Sn2Zr2Se7Te (Pm)

This crystal was built from Hf2Zr2Se7Te (Pm; itself made from HfSe2 by substitution) by replacing Hf by Sn.

How was it computed?
The geometry is from r2SCAN+D3(BJ) (VASP, 500 eV cutoff) under symmetry constraints. Single-point runs followed with vdW-DF2 (VASP) and LDA (GPAW). Values from rev-vdW-DF2 (VASP) follow a separate relaxation.

Computing times, on virtual CPUs of a shared Intel Xeon server
Method | k-points | One run
r2SCAN+D3(BJ) (VASP) | 5×9×3 | not given
r2SCAN+D3(BJ) (GPAW) | 5×9×3 | 4.9 min on 8 CPUs
rev-vdW-DF2 (VASP) | 5×9×3 | not given
vdW-DF2 (VASP) | 5×9×3 | not given
LDA (GPAW) | 5×9×3 | 4.4 min on 4 CPUs
r2SCAN+rVV10 (VASP) | 5×9×3 | not given
M06-SX (VASP) | 3×5×2 | not given
HSE06+D3(BJ) (VASP) | 3×5×2 | not given
One run is the wall time to compute the 12-atom cell from scratch, at fixed geometry with those k-points, plus any analysis of its bands, orbitals and charges, which differs between methods.

vdW-DF2 is the second nonlocal van der Waals functional, made for molecules. The density of states is a broadened average over interpolated bands, and can be 20% or more from the value at the Fermi level itself.

Where are the atoms?
data_Sn2Zr2Se7Te
_symmetry_space_group_name_H-M 'Pm'
_symmetry_Int_Tables_number 6
_cell_length_a 6.801
_cell_length_b 3.789
_cell_length_c 12.638
_cell_angle_alpha 90
_cell_angle_beta 91.23
_cell_angle_gamma 90
loop_
_atom_site_label
_atom_site_fract_x
_atom_site_fract_y
_atom_site_fract_z
Se1 0.1735 0.5 0.1195
Se2 0.8309 0.5 0.8741
Se3 0.165 0.5 0.6321
Se4 0.3434 0 0.3844
Se5 0.6619 0 0.1184
Se6 0.3324 0 0.8709
Se7 0.6761 0 0.6295
Zr1 0.4985 0.5 0.9931
Zr2 0.491 0.5 0.5177
Te1 0.8158 0.5 0.3613
Sn1 0.9994 0 0.9978
Sn2 0.012 0 0.5011

What does the calculation predict?
Property | Method and value
Formation energy (eV/atom) | r2SCAN+D3(BJ) gives −0.900, rev-vdW-DF2 gives −0.758
Volume per atom (Å³) | r2SCAN+D3(BJ) gives 27.13, rev-vdW-DF2 gives 26.85
Density of states within 0.4 eV of E_F (states/eV per atom) | r2SCAN+D3(BJ) gives 0.21, rev-vdW-DF2 gives 0.33, vdW-DF2 gives 0.31, LDA gives 0.32

It has no band gap in r2SCAN+D3(BJ), and the states at the Fermi level are mainly Se p and Te p.